Relaxed structures: SrPdIn4

In SrPdIn4, one Sr atom in 4 was replaced by Ca, Y or La. All runs used one cell of 24 atoms, in which the atoms and the lattice relaxed.

SrPdIn4 (P21/m), relaxed in r2SCAN:
{"group": "P2_1/m", "cell": {"a": 4.58, "b": 7.551, "c": 8.874, "beta": 104.8}, "sites": [["In", "2a", 0, 0, 0], ["In", "2e", 0.4298, 0.75, 0.8607], ["In", "4f", 0.1853, 0.0519, 0.3712], ["Pd", "2e", 0.2748, 0.75, 0.549], ["Sr", "2e", 0.3766, 0.25, 0.7528]]}

SrPdIn4 (P21/m), relaxed in PBEsol:
{"group": "P2_1/m", "cell": {"a": 4.547, "b": 7.443, "c": 8.806, "beta": 104.84}, "sites": [["In", "2a", 0, 0, 0], ["In", "2e", 0.4312, 0.75, 0.8626], ["In", "4f", 0.1845, 0.0509, 0.3696], ["Pd", "2e", 0.2752, 0.75, 0.5498], ["Sr", "2e", 0.376, 0.25, 0.7516]]}

SrPdIn4 (P21/m), relaxed in HSE06:
{"group": "P2_1/m", "cell": {"a": 4.584, "b": 7.584, "c": 8.873, "beta": 104.81}, "sites": [["In", "2a", 0, 0, 0], ["In", "2e", 0.429, 0.75, 0.8598], ["In", "4f", 0.1853, 0.0526, 0.3714], ["Pd", "2e", 0.274, 0.75, 0.5477], ["Sr", "2e", 0.3762, 0.25, 0.752]]}

Ca substituting for Sr in SrPdIn4 (P21/m), 1 in 4, relaxed in r2SCAN:
24
Lattice="-4.5523 -0.0076 7.5724 -4.5523 -0.0076 -7.5724 -2.2903 -8.5181 0" pbc="T T T"
In -4.523 -3.15 -4.168
In -4.527 -0.023 -3.752
In -6.836 -5.375 -3.38
In -4.556 -7.384 -1.893
In -9.121 -7.345 -1.893
Pd -9.132 -4.666 -1.893
Pd -4.545 -4.687 -1.893
Sr -6.831 -2.129 -1.893
Ca -2.278 -2.147 -1.893
In -6.836 -5.375 -0.406
In -2.289 -5.345 -0.388
In -4.527 -0.023 -0.034
In -0.024 -0.009 -0.021
In -9.142 -3.147 0.385
In -4.523 -3.15 0.382
Sr -9.115 -6.414 1.882
Sr -4.563 -6.406 1.905
Pd -6.833 -3.857 1.859
Pd -2.281 -3.85 1.927
In -6.834 -1.187 1.879
In -2.282 -1.18 1.907
In -4.59 -3.139 3.401
In -4.576 -0.017 3.807
In -6.841 -5.352 4.175

Ca substituting for Sr in SrPdIn4 (P21/m), 1 in 4, relaxed in PBEsol:
24
Lattice="-4.5191 -0.0064 7.4756 -4.5191 -0.0064 -7.4756 -2.2715 -8.4508 0" pbc="T T T"
In -4.491 -3.113 -4.108
In -4.497 -0.019 -3.71
In -6.785 -5.344 -3.344
In -9.054 -7.302 -1.869
In -4.522 -7.338 -1.869
Pd -4.512 -4.654 -1.869
Pd -9.063 -4.635 -1.869
Sr -6.781 -2.12 -1.869
Ca -2.261 -2.14 -1.869
In -6.785 -5.344 -0.393
In -2.27 -5.317 -0.376
In -4.497 -0.019 -0.027
In -0.021 -0.008 -0.016
In -9.073 -3.11 0.374
In -4.491 -3.113 0.37
Pd -6.783 -3.819 1.837
Sr -9.047 -6.35 1.859
Sr -4.528 -6.344 1.878
Pd -2.263 -3.813 1.901
In -6.782 -1.16 1.855
In -2.263 -1.153 1.882
In -4.554 -3.103 3.363
In -4.54 -0.015 3.754
In -6.79 -5.323 4.114

Ca substituting for Sr in SrPdIn4 (P21/m), 1 in 4, relaxed in HSE06:
24
Lattice="-4.5567 -0.0076 7.6046 -4.5567 -0.0076 -7.6046 -2.2925 -8.5246 0" pbc="T T T"
In -4.53 -3.155 -4.193
In -4.532 -0.02 -3.771
In -6.842 -5.377 -3.39
In -4.558 -7.374 -1.901
In -9.129 -7.342 -1.901
Pd -9.14 -4.66 -1.901
Pd -4.548 -4.675 -1.901
Ca -2.281 -2.153 -1.901
Sr -6.838 -2.133 -1.901
In -6.842 -5.377 -0.412
In -2.292 -5.35 -0.395
In -4.532 -0.02 -0.031
In -0.023 -0.009 -0.018
In -9.148 -3.154 0.393
In -4.53 -3.155 0.391
Sr -9.124 -6.415 1.89
Sr -4.567 -6.407 1.912
Pd -6.841 -3.871 1.869
Pd -2.284 -3.864 1.933
In -6.842 -1.198 1.887
In -2.286 -1.191 1.915
In -4.591 -3.146 3.41
In -4.58 -0.017 3.82
In -6.848 -5.357 4.197

Y substituting for Sr in SrPdIn4 (P21/m), 1 in 4, relaxed in r2SCAN:
24
Lattice="-4.5456 -0.0002 7.5196 -4.5456 -0.0002 -7.5196 -2.2732 -8.5037 0" pbc="T T T"
In -4.492 -3.121 -4.128
In -4.505 -0.021 -3.709
In -6.81 -5.369 -3.355
In -4.539 -7.374 -1.88
In -9.102 -7.33 -1.88
Pd -9.123 -4.651 -1.88
Pd -4.512 -4.677 -1.88
Sr -6.823 -2.122 -1.88
Y -2.268 -2.123 -1.88
In -6.81 -5.369 -0.405
In -2.278 -5.339 -0.373
In -4.505 -0.021 -0.051
In -0.04 -0.022 -0.033
In -9.147 -3.121 0.376
In -4.492 -3.121 0.368
Pd -6.821 -3.828 1.827
Sr -9.091 -6.397 1.856
Sr -4.545 -6.396 1.903
Pd -2.275 -3.828 1.933
In -6.818 -1.164 1.851
In -2.273 -1.164 1.909
In -4.602 -3.121 3.384
In -4.586 -0.022 3.793
In -6.824 -5.339 4.133

Y substituting for Sr in SrPdIn4 (P21/m), 1 in 4, relaxed in PBEsol:
24
Lattice="-4.5135 -0.0007 7.4197 -4.5135 -0.0007 -7.4197 -2.2581 -8.4363 0" pbc="T T T"
In -4.464 -3.086 -4.066
In -4.477 -0.021 -3.665
In -6.763 -5.339 -3.318
In -9.039 -7.289 -1.855
In -4.508 -7.332 -1.855
Pd -9.056 -4.623 -1.855
Pd -4.483 -4.649 -1.855
Sr -6.776 -2.114 -1.855
Y -2.253 -2.12 -1.855
In -6.763 -5.339 -0.392
In -2.261 -5.311 -0.362
In -4.477 -0.021 -0.045
In -0.037 -0.019 -0.029
In -9.08 -3.085 0.365
In -4.464 -3.086 0.356
Sr -9.027 -6.336 1.833
Pd -6.773 -3.791 1.806
In -6.77 -1.138 1.831
Sr -4.514 -6.335 1.876
Pd -2.26 -3.79 1.904
In -2.256 -1.138 1.879
In -4.567 -3.084 3.344
In -4.55 -0.02 3.738
In -6.775 -5.312 4.072

Y substituting for Sr in SrPdIn4 (P21/m), 1 in 4, relaxed in HSE06:
24
Lattice="-4.55 0.0021 7.5419 -4.55 0.0021 -7.5419 -2.2711 -8.5035 0" pbc="T T T"
In -4.497 -3.121 -4.145
In -4.507 -0.018 -3.723
In -6.813 -5.363 -3.362
In -4.54 -7.364 -1.885
In -9.106 -7.318 -1.885
Pd -4.512 -4.665 -1.885
Pd -9.13 -4.637 -1.885
Sr -6.828 -2.122 -1.885
Y -2.266 -2.132 -1.885
In -6.813 -5.363 -0.409
In -2.278 -5.34 -0.379
In -4.507 -0.018 -0.048
In -0.042 -0.02 -0.032
In -9.153 -3.12 0.382
In -4.497 -3.121 0.374
Pd -6.827 -3.833 1.834
Sr -9.098 -6.388 1.861
Sr -4.548 -6.39 1.91
Pd -2.277 -3.835 1.936
In -6.824 -1.168 1.856
In -2.274 -1.17 1.915
In -4.603 -3.122 3.389
In -4.592 -0.018 3.803
In -6.828 -5.338 4.15

La substituting for Sr in SrPdIn4 (P21/m), 1 in 4, relaxed in r2SCAN:
24
Lattice="-4.5823 -0.0006 7.4936 -4.5823 -0.0006 -7.4936 -2.2923 -8.5744 0" pbc="T T T"
In -4.574 -3.169 -4.125
In -4.577 -0.009 -3.732
In -6.869 -5.398 -3.361
In -9.162 -7.383 -1.873
In -4.586 -7.389 -1.873
Pd -9.172 -4.711 -1.873
Pd -4.57 -4.718 -1.873
Sr -6.878 -2.121 -1.873
La -2.288 -2.105 -1.873
In -6.869 -5.398 -0.385
In -2.292 -5.399 -0.38
In -4.577 -0.009 -0.015
In -9.177 -3.176 0.383
In -4.574 -3.169 0.378
Sr -9.165 -6.464 1.867
Sr -4.582 -6.464 1.88
Pd -6.877 -3.855 1.869
Pd -2.294 -3.854 1.878
In -6.875 -1.189 1.879
In -2.292 -1.189 1.868
In -4.595 -3.175 3.364
In -4.588 -0.008 3.757
In -6.875 -5.399 4.127
In -4.588 -0.008 7.484

La substituting for Sr in SrPdIn4 (P21/m), 1 in 4, relaxed in PBEsol:
24
Lattice="-4.5499 -0.0003 7.3849 -4.5499 -0.0003 -7.3849 -2.2755 -8.5055 0" pbc="T T T"
In -4.543 -3.128 -4.058
In -4.544 -0.011 -3.675
In -6.821 -5.367 -3.321
In -9.097 -7.34 -1.846
In -4.555 -7.347 -1.846
Pd -9.107 -4.68 -1.846
Pd -4.537 -4.688 -1.846
Sr -6.83 -2.113 -1.846
La -2.272 -2.102 -1.846
In -6.821 -5.367 -0.372
In -2.275 -5.369 -0.368
In -4.544 -0.011 -0.017
In -9.111 -3.134 0.37
In -4.543 -3.128 0.365
Sr -9.099 -6.402 1.841
Pd -6.828 -3.814 1.844
Pd -2.278 -3.814 1.849
In -2.276 -1.161 1.84
Sr -4.549 -6.402 1.851
In -6.826 -1.161 1.853
In -4.561 -3.134 3.322
In -4.557 -0.009 3.706
In -6.825 -5.369 4.06
In -4.557 -0.009 7.371

La substituting for Sr in SrPdIn4 (P21/m), 1 in 4, relaxed in HSE06:
24
Lattice="-4.5862 0.0009 7.5141 -4.5862 0.0009 -7.5141 -2.2913 -8.5722 0" pbc="T T T"
In -4.575 -3.166 -4.138
In -4.577 -0.007 -3.739
In -6.873 -5.395 -3.367
In -9.167 -7.371 -1.879
In -4.587 -7.38 -1.879
Pd -9.179 -4.699 -1.879
Pd -4.571 -4.708 -1.879
Sr -6.883 -2.126 -1.879
La -2.287 -2.11 -1.879
In -6.873 -5.395 -0.39
In -2.294 -5.395 -0.385
In -4.577 -0.007 -0.018
In -0.009 -0.008 -0.011
In -9.187 -3.173 0.387
In -4.575 -3.166 0.381
Sr -9.171 -6.454 1.87
Sr -4.585 -6.455 1.887
Pd -6.882 -3.859 1.872
Pd -2.296 -3.86 1.885
In -6.88 -1.194 1.879
In -2.294 -1.194 1.878
In -4.601 -3.174 3.37
In -4.595 -0.007 3.768
In -6.88 -5.394 4.142
